Trigonal In2Ga4PBi5 from first principles

This crystal was derived from In2Ga4PAs5 (P3m1; itself made from GaAs by substitution) by replacing As by Bi.

r2SCAN: meta-GGA DFT, gave the structure
HSE06: hybrid DFT, relaxed for itself
PBEsol: plane-wave DFT, relaxed for itself

Computing times, on virtual CPUs of a shared AMD EPYC server
Method | k-points | One run
r2SCAN | 7×7×1 | 69 s on 1 CPU
PBEsol | 7×7×1 | 50 s on 1 CPU
r2SCAN+SOC | 7×7×1 | 68 s on 2 CPUs
HISS | 4×4×1 | 74 s on 2 CPUs
HSE06 | 4×4×1 | 56 s on 2 CPUs
One run is the wall time to compute the 12-atom cell from scratch, at fixed geometry with those k-points, plus any analysis of its bands, orbitals and charges, which differs between methods. Semilocal runs correct the energies, forces and stresses of HISS and HSE06 for a coarse k-mesh, and a single run's time leaves them out.

Spin-orbit coupling is left out of the properties listed below, though the crystal holds Bi. The formation energy's elemental references include orthorhombic P. The HSE06 k-mesh is coarse, which can put its gap about 0.1 eV off.

Band gap (eV): r2SCAN gives 0.00, HSE06 gives 0.22, PBEsol gives 0.00
Formation energy (eV/atom): r2SCAN gives −0.047, HSE06 gives −0.054, PBEsol gives 0.052
Volume per atom (Å³): r2SCAN gives 31.94, HSE06 gives 31.90, PBEsol gives 31.52
Bulk modulus (GPa): PBEsol gives 43

It has no band gap in r2SCAN.

At 0 K, r2SCAN finds no imaginary vibration at the zone centre, though the machine-learned potential SevenNet-l3i5+D3(BJ) finds a vibration that is very soft or unstable.

{"space_group": "P3m1 (No. 156)", "abc_angstrom": [4.47, 4.47, 22.153], "angles": [90, 90, 120], "sites": [["P", "1b", 0.3333, 0.6667, 0.2896], ["Ga", "1b", 0.3333, 0.6667, 0.1819], ["Ga", "1a", 0, 0, 0.6629], ["Ga", "1b", 0.3333, 0.6667, 0.4967], ["Ga", "1b", 0.3333, 0.6667, 0.8297], ["Bi", "1a", 0, 0, 0.1388], ["Bi", "1a", 0, 0, 0.4551], ["Bi", "1b", 0.3333, 0.6667, 0.6214], ["Bi", "1a", 0, 0, 0.7879], ["Bi", "1b", 0.3333, 0.6667, 0.9536], ["In", "1a", 0, 0, 0.3226], ["In", "1a", 0, 0, 0.0079]]}